Magnetic moments of V4MoAs3 (I4/mcm)

The starting structure is that of Ta2Mo3Si3 (Ibam), with Ta replaced by V, the Mo on one of its sites replaced by V, and Si replaced by As.

VASP relaxed the atoms and the lattice in PBE, with PBE PAW potentials (V_pv, As, Mo_pv), a 520 eV cutoff, Gaussian smearing of 0.1 eV and 6×6×6 k-points along the computed cell's own vectors. The spins are collinear and spin–orbit coupling is left out, so no moment has an orbital part. An atom's moment is the part within a sphere round it, so the atoms' moments needn't add up to the cell's.

Computing times, on virtual CPUs of a shared Intel Xeon server
Method | k-points | Work | Runs | Total CPU time
PBE (VASP) | 6×6×6 | 1 cell of 16 atoms, relaxed | 4 | 3.7 h
A total includes any relaxation, mostly from another method's geometry, and further runs for band edges, spin states, other properties or references, whose cells and meshes can differ.

The PBE formation energy is against the pure elements, each relaxed by the same method, and has no fitted corrections. In a test on known compounds, such values lay typically 0.05 eV per atom from measured enthalpies, and over 0.18 in one case of ten. It doesn't show whether the crystal is stable against other compounds.

Net spin moment of the 16-atom cell: PBE gives 0.00 μB
Formation energy: PBE gives −0.340 eV/atom
Volume: PBE gives 14.28 Å³ per atom

In PBE the state given has no atom with a moment of 0.1 μB or more, and no gap or one of under 0.1 eV. Its spins started with sizes of 2.5 μB on V. The crystal was first relaxed from a start with parallel spins, and two other patterns of signs were then tried at that geometry. Both ended with much the same moments as the first. An order that wasn't tried may lie lower. The relaxation kept the symmetry of the atoms and their starting spins. Any distortions of under 0.02 Å were then averaged out. The crystal started in the space group Ibam and ended in I4/mcm.

The crystal is tetragonal, I4/mcm (No. 140), with a = 9.471 Å, c = 5.095 Å. These and the sites are of the conventional cell, and the computed one has 16 atoms.

Element | Site | Position | Spin moment in PBE (μB)
V | 16k | 0.2254, 0.0735, 0 | 0.00
As | 4a | 0, 0, 1/4 | 0.00
As | 8h | 0.1699, 0.3301, 0 | 0.00
Mo | 4b | 0, 1/2, 1/4 | 0.00